Relaxed structures: InGaAlP3

A uniaxial stress strained InGaAlP3 along [010]. Positive strain is tensile. Indices refer to the conventional cell of the ordered crystal (Cm). The atoms and the rest of the lattice relaxed, so that the only stress is the imposed one.

InGaAlP3 (Cm), -1.5% uniaxial strain along [010], relaxed in PBE (VASP):
{"group": "Cm", "cell": {"a": 13.266, "b": 3.931, "c": 5.697, "beta": 115.4}, "sites": [["Al", "2a", 0.4978, 0.5, 0.9986], ["Ga", "2a", 0.3356, 0, 0.3369], ["In", "2a", 0.1667, 0.5, 0.6691], ["P", "2a", 0.1663, 0, 0.3867], ["P", "2a", 0.3424, 0.5, 0.1039], ["P", "2a", 0.4912, 0, 0.7547]]}

InGaAlP3 (Cm), -1.5% uniaxial strain along [010], relaxed in r2SCAN (VASP):
{"group": "Cm", "cell": {"a": 13.159, "b": 3.897, "c": 5.651, "beta": 115.4}, "sites": [["Al", "2a", 0.4979, 0.5, 0.9987], ["Ga", "2a", 0.3355, 0, 0.3364], ["In", "2a", 0.1668, 0.5, 0.6696], ["P", "2a", 0.1666, 0, 0.387], ["P", "2a", 0.3423, 0.5, 0.1045], ["P", "2a", 0.491, 0, 0.7537]]}

InGaAlP3 (Cm), -3% uniaxial strain along [010], relaxed in PBE (VASP):
{"group": "Cm", "cell": {"a": 13.287, "b": 3.871, "c": 5.735, "beta": 115.54}, "sites": [["Al", "2a", 0.4979, 0.5, 0.9997], ["Ga", "2a", 0.3355, 0, 0.3377], ["In", "2a", 0.1667, 0.5, 0.6707], ["P", "2a", 0.1663, 0, 0.3857], ["P", "2a", 0.3424, 0.5, 0.103], ["P", "2a", 0.4911, 0, 0.7532]]}

InGaAlP3 (Cm), -3% uniaxial strain along [010], relaxed in r2SCAN (VASP):
{"group": "Cm", "cell": {"a": 13.178, "b": 3.838, "c": 5.689, "beta": 115.54}, "sites": [["Al", "2a", 0.498, 0.5, 0.9997], ["Ga", "2a", 0.3352, 0, 0.3372], ["In", "2a", 0.1669, 0.5, 0.6714], ["P", "2a", 0.1666, 0, 0.3861], ["P", "2a", 0.3424, 0.5, 0.1036], ["P", "2a", 0.4909, 0, 0.752]]}

InGaAlP3 (Cm), -4.5% uniaxial strain along [010], relaxed in PBE (VASP):
{"group": "Cm", "cell": {"a": 13.308, "b": 3.811, "c": 5.772, "beta": 115.67}, "sites": [["Al", "2a", 0.498, 0.5, 0.0008], ["Ga", "2a", 0.3353, 0, 0.3386], ["In", "2a", 0.1668, 0.5, 0.6724], ["P", "2a", 0.1663, 0, 0.3846], ["P", "2a", 0.3425, 0.5, 0.102], ["P", "2a", 0.4911, 0, 0.7516]]}

InGaAlP3 (Cm), -4.5% uniaxial strain along [010], relaxed in r2SCAN (VASP):
{"group": "Cm", "cell": {"a": 13.199, "b": 3.779, "c": 5.727, "beta": 115.69}, "sites": [["Al", "2a", 0.4981, 0.5, 0.0006], ["Ga", "2a", 0.3349, 0, 0.3381], ["In", "2a", 0.167, 0.5, 0.6731], ["P", "2a", 0.1665, 0, 0.385], ["P", "2a", 0.3426, 0.5, 0.1027], ["P", "2a", 0.4908, 0, 0.7504]]}

InGaAlP3 (Cm), -4.5% uniaxial strain along [010], other dimensions held, relaxed in PBE (VASP):
{"group": "Cm", "cell": {"a": 13.246, "b": 3.811, "c": 5.658, "beta": 115.26}, "sites": [["Al", "2a", 0.4982, 0.5, 0.001], ["Ga", "2a", 0.3353, 0, 0.3384], ["In", "2a", 0.1667, 0.5, 0.6729], ["P", "2a", 0.1664, 0, 0.3842], ["P", "2a", 0.3425, 0.5, 0.1019], ["P", "2a", 0.491, 0, 0.7516]]}

InGaAlP3 (Cm), -4.5% uniaxial strain along [010], other dimensions held, relaxed in r2SCAN (VASP):
{"group": "Cm", "cell": {"a": 13.139, "b": 3.779, "c": 5.612, "beta": 115.26}, "sites": [["Al", "2a", 0.4982, 0.5, 0.0008], ["Ga", "2a", 0.3349, 0, 0.3381], ["In", "2a", 0.1669, 0.5, 0.6736], ["P", "2a", 0.1666, 0, 0.3844], ["P", "2a", 0.3425, 0.5, 0.1026], ["P", "2a", 0.4908, 0, 0.7504]]}
